Crystal record: Y2C2IBr (Cm)

The starting structure is that of YCI (C2/m), with 1/2 of the I replaced by Br in one ordered arrangement.

The geometry is from PBE+D3(BJ) (VASP, 520 eV cutoff) under symmetry constraints.

Computing times, on virtual CPUs of a shared server
Method | k-points | One run
PBE+D3(BJ) (VASP) | 11×11×4 | 1.7 min on 4 CPUs
One run is the wall time to compute the 6-atom cell from scratch, at fixed geometry with those k-points, plus any analysis of its bands, orbitals and charges, which differs between methods.

The density of states is a broadened average over interpolated bands, and can be 20% or more from the value at the Fermi level itself. The formation energy's elemental references include the Br2 molecule, diamond-cubic C and the I2 molecule. The k-mesh alone can make changes of about 3% in the density of states, so its trend here is hardly resolved.

Property | PBE+D3(BJ)
Formation energy (eV/atom) | −1.171
Volume per atom (Å³) | 22.64
Density of states at E_F (states/eV per atom) | 0.29

It has no band gap in PBE+D3(BJ), and the states at the Fermi level are mainly Y d and C p.

data_Y2C2IBr
_symmetry_space_group_name_H-M 'Cm'
_symmetry_Int_Tables_number 8
_cell_length_a 7.079
_cell_length_b 3.805
_cell_length_c 10.115
_cell_angle_alpha 90
_cell_angle_beta 94.38
_cell_angle_gamma 90
loop_
_atom_site_label
_atom_site_fract_x
_atom_site_fract_y
_atom_site_fract_z
C1 0.577 0 0.9691
C2 0.4257 0 0.0395
Br1 0.8227 0 0.3286
Y1 0.145 0 0.1444
Y2 0.8576 0 0.8638
I1 0.1719 0 0.6546